Crystal record: Rh4CuAl5 (P-6m2)

Rh4CuAl5 was built from Ag4CuAl5 (P-6m2; itself made from AgAl by substitution) by replacing Ag by Rh.

How was it computed?
We optimised the atoms and lattice with plane-wave r2SCAN in our DFT code, keeping the symmetry. For comparison we relaxed it with the hybrid HSE06 (our DFT code) and PBEsol (our DFT code).

Computing times, on virtual CPUs of a shared AMD EPYC server
Method | k-points | One run
r2SCAN (our DFT code) | 13×13×2 | 65 s on 1 CPU
PBEsol (our DFT code) | 13×13×2 | 42 s on 1 CPU
MS-PBEl (VASP) | 13×13×2 | not given
r2SCAN+SOC (our DFT code) | 13×13×2 | 2.2 min on 4 CPUs
HSE06 (our DFT code) | 12×12×2 | 51 s on 6 CPUs
One run is the wall time to compute the 10-atom cell from scratch, at fixed geometry with those k-points, plus any analysis of its bands, orbitals and charges, which differs between methods.

The resistivity is only the part that phonons cause in a perfect, ordered crystal, by the Boltzmann equation with harmonic phonons and no thermal expansion. In tests, half of 74 compounds measured 1.1 to 2 times r2SCAN's value, or 1.2 to 2.1 times PBEsol's, in part from their defects. A quarter measured more, carbides often several times as much, and a few about a third less than was computed. The mean over directions is the inverse of the mean conductivity, and is near a polycrystal's value. HSE06 tends to make a metal's bands too wide and its moments too large, so a GGA is often nearer to measurement.

What does the calculation predict?
Property | r2SCAN | HSE06 | PBEsol
Formation energy (eV/atom) | −0.686 | −0.810 | −0.647
Volume per atom (Å³) | 13.89 | 14.00 | 13.79
Resistivity from phonons at 300 K (mean over directions), in μΩ cm | 13.8 | n/a | 13.0
Bulk modulus (GPa) | n/a | n/a | 168

It has no band gap in r2SCAN, and the states at the Fermi level are mainly Rh d. It has none in HSE06 either.

What is known of its stability?
At 0 K, r2SCAN finds no imaginary vibration in a supercell of 500 atoms.

Where are the atoms?
data_Rh4CuAl5
_symmetry_space_group_name_H-M 'P-6m2'
_symmetry_Int_Tables_number 187
_cell_length_a 2.881
_cell_length_b 2.881
_cell_length_c 19.317
_cell_angle_alpha 90
_cell_angle_beta 90
_cell_angle_gamma 120
loop_
_atom_site_label
_atom_site_fract_x
_atom_site_fract_y
_atom_site_fract_z
Al1 0 0 0.3007
Al2 0 0 0.1021
Al3 0 0 0.5
Cu1 0.6667 0.3333 0
Rh1 0.6667 0.3333 0.4003
Rh2 0.6667 0.3333 0.201